Ge4Si7C (Pm)

This crystal was derived from Sn4Si7C (Pm; itself made from Si by substitution) by replacing Sn by Ge.

Method
Structure relaxed by r2SCAN in the program VASP. Relaxed separately: the machine-learned potential PET-OMAD-S.

Computing times, on virtual CPUs of a shared Intel Xeon server
Method | k-points | One run
r2SCAN (VASP) | 5×8×3 | 5.3 min on 2 CPUs
PET-OMAD-S | n/a | under 1 s on 1 CPU
One run is the wall time to compute the 12-atom cell from scratch, at fixed geometry with those k-points, plus any analysis of its bands, orbitals and charges, which differs between methods.

The formation energy's elemental references include diamond-cubic C. The density of states is a broadened average over interpolated bands, and can be 20% or more from the value at the Fermi level itself.

Properties
Property | Method and value
Formation energy (eV/atom) | r2SCAN gives 0.169, PET-OMAD-S gives 0.147
Volume per atom (Å³) | r2SCAN gives 19.06, PET-OMAD-S gives 18.86
Bulk modulus (GPa) | PET-OMAD-S gives 90
Density of states within 0.4 eV of E_F (states/eV per atom) | r2SCAN gives 0.06

It has no band gap in r2SCAN, and the states at the Fermi level are mainly Ge p and Si p. The tight-binding model GFN1-xTB disagrees on the volume per atom, giving 20.71 Å³.

Stability
At 0 K, PET-OMAD-S finds no imaginary vibration in a supercell of 48 atoms. In r2SCAN it is unstable against its elements.

Structure
The crystal is monoclinic, Pm (No. 6), with a = 6.558 Å, b = 3.774 Å, c = 9.239 Å, β = 90.0°. Its sites are C 1a (0.674, 0, 0.920); Si 1a (0.983, 0, 0.254), 1a (0.672, 0, 0.129), 1a (0.988, 0, 0.510), 1b (0.824, 1/2, 0.599), 1b (0.510, 1/2, 0.488), 1b (0.164, 1/2, 0.919), 1b (0.804, 1/2, 0.852); Ge 1a (0.339, 0, 0.579), 1a (0.367, 0, 0.845), 1b (0.515, 1/2, 0.232), 1b (0.161, 1/2, 0.173).